Relaxed structures: Al8P7As

In Al8P7As, every Al atom was replaced by Ga or In. Each began in the structure of Al8P7As, and the atoms and the lattice relaxed within its symmetry.

Al8P7As (R3m), relaxed in r2SCAN:
{"group": "R3m", "cell": {"a": 3.891, "c": 76.257}, "sites": [["Al", "3a", 0, 0, 0.001], ["Al", "3a", 0, 0, 0.1251], ["Al", "3a", 0, 0, 0.2493], ["Al", "3a", 0, 0, 0.3757], ["Al", "3a", 0, 0, 0.4999], ["Al", "3a", 0, 0, 0.624], ["Al", "3a", 0, 0, 0.7504], ["Al", "3a", 0, 0, 0.8746], ["As", "3a", 0, 0, 0.6561], ["P", "3a", 0, 0, 0.0321], ["P", "3a", 0, 0, 0.1563], ["P", "3a", 0, 0, 0.2804], ["P", "3a", 0, 0, 0.4068], ["P", "3a", 0, 0, 0.531], ["P", "3a", 0, 0, 0.7815], ["P", "3a", 0, 0, 0.9057]]}

Al8P7As (R3m), relaxed in PBEsol:
{"group": "R3m", "cell": {"a": 3.886, "c": 76.149}, "sites": [["Al", "3a", 0, 0, 0.1254], ["Al", "3a", 0, 0, 0.2495], ["Al", "3a", 0, 0, 0.3761], ["Al", "3a", 0, 0, 0.5001], ["Al", "3a", 0, 0, 0.6243], ["Al", "3a", 0, 0, 0.7507], ["Al", "3a", 0, 0, 0.8749], ["Al", "3a", 0, 0, 0.9989], ["As", "3a", 0, 0, 0.3439], ["P", "3a", 0, 0, 0.0943], ["P", "3a", 0, 0, 0.2184], ["P", "3a", 0, 0, 0.469], ["P", "3a", 0, 0, 0.5931], ["P", "3a", 0, 0, 0.7196], ["P", "3a", 0, 0, 0.8437], ["P", "3a", 0, 0, 0.9678]]}

Ga8P7As (R3m), relaxed in r2SCAN:
{"group": "R3m", "cell": {"a": 3.873, "c": 75.912}, "sites": [["As", "3a", 0, 0, 0.6562], ["Ga", "3a", 0, 0, 0.0011], ["Ga", "3a", 0, 0, 0.1251], ["Ga", "3a", 0, 0, 0.2493], ["Ga", "3a", 0, 0, 0.3757], ["Ga", "3a", 0, 0, 0.4999], ["Ga", "3a", 0, 0, 0.624], ["Ga", "3a", 0, 0, 0.7504], ["Ga", "3a", 0, 0, 0.8746], ["P", "3a", 0, 0, 0.0321], ["P", "3a", 0, 0, 0.1563], ["P", "3a", 0, 0, 0.2804], ["P", "3a", 0, 0, 0.4068], ["P", "3a", 0, 0, 0.531], ["P", "3a", 0, 0, 0.7815], ["P", "3a", 0, 0, 0.9057]]}

Ga8P7As (R3m), relaxed in PBEsol:
{"group": "R3m", "cell": {"a": 3.865, "c": 75.743}, "sites": [["As", "3a", 0, 0, 0.3438], ["Ga", "3a", 0, 0, 0.1255], ["Ga", "3a", 0, 0, 0.2495], ["Ga", "3a", 0, 0, 0.3761], ["Ga", "3a", 0, 0, 0.5002], ["Ga", "3a", 0, 0, 0.6242], ["Ga", "3a", 0, 0, 0.7508], ["Ga", "3a", 0, 0, 0.8748], ["Ga", "3a", 0, 0, 0.9989], ["P", "3a", 0, 0, 0.0944], ["P", "3a", 0, 0, 0.2184], ["P", "3a", 0, 0, 0.469], ["P", "3a", 0, 0, 0.5931], ["P", "3a", 0, 0, 0.7196], ["P", "3a", 0, 0, 0.8437], ["P", "3a", 0, 0, 0.9678]]}

In8P7As (R3m), relaxed in PBEsol:
{"group": "R3m", "cell": {"a": 4.175, "c": 81.806}, "sites": [["As", "3a", 0, 0, 0.6561], ["In", "3a", 0, 0, 0.0011], ["In", "3a", 0, 0, 0.1251], ["In", "3a", 0, 0, 0.2493], ["In", "3a", 0, 0, 0.3757], ["In", "3a", 0, 0, 0.4998], ["In", "3a", 0, 0, 0.624], ["In", "3a", 0, 0, 0.7504], ["In", "3a", 0, 0, 0.8745], ["P", "3a", 0, 0, 0.0321], ["P", "3a", 0, 0, 0.1563], ["P", "3a", 0, 0, 0.2804], ["P", "3a", 0, 0, 0.4069], ["P", "3a", 0, 0, 0.531], ["P", "3a", 0, 0, 0.7816], ["P", "3a", 0, 0, 0.9057]]}

Ga8P7As (R3m), held on the lattice of Al8P7As, relaxed in r2SCAN:
{"group": "R3m", "cell": {"a": 3.891, "c": 76.257}, "sites": [["As", "3a", 0, 0, 0.6562], ["Ga", "3a", 0, 0, 0.0011], ["Ga", "3a", 0, 0, 0.1251], ["Ga", "3a", 0, 0, 0.2493], ["Ga", "3a", 0, 0, 0.3757], ["Ga", "3a", 0, 0, 0.4999], ["Ga", "3a", 0, 0, 0.624], ["Ga", "3a", 0, 0, 0.7504], ["Ga", "3a", 0, 0, 0.8746], ["P", "3a", 0, 0, 0.0321], ["P", "3a", 0, 0, 0.1563], ["P", "3a", 0, 0, 0.2804], ["P", "3a", 0, 0, 0.4068], ["P", "3a", 0, 0, 0.531], ["P", "3a", 0, 0, 0.7815], ["P", "3a", 0, 0, 0.9057]]}

Ga8P7As (R3m), held on the lattice of Al8P7As, relaxed in PBEsol:
{"group": "R3m", "cell": {"a": 3.886, "c": 76.149}, "sites": [["As", "3a", 0, 0, 0.6562], ["Ga", "3a", 0, 0, 0.0011], ["Ga", "3a", 0, 0, 0.1252], ["Ga", "3a", 0, 0, 0.2492], ["Ga", "3a", 0, 0, 0.3758], ["Ga", "3a", 0, 0, 0.4998], ["Ga", "3a", 0, 0, 0.6239], ["Ga", "3a", 0, 0, 0.7505], ["Ga", "3a", 0, 0, 0.8745], ["P", "3a", 0, 0, 0.0322], ["P", "3a", 0, 0, 0.1563], ["P", "3a", 0, 0, 0.2804], ["P", "3a", 0, 0, 0.4069], ["P", "3a", 0, 0, 0.531], ["P", "3a", 0, 0, 0.7816], ["P", "3a", 0, 0, 0.9056]]}
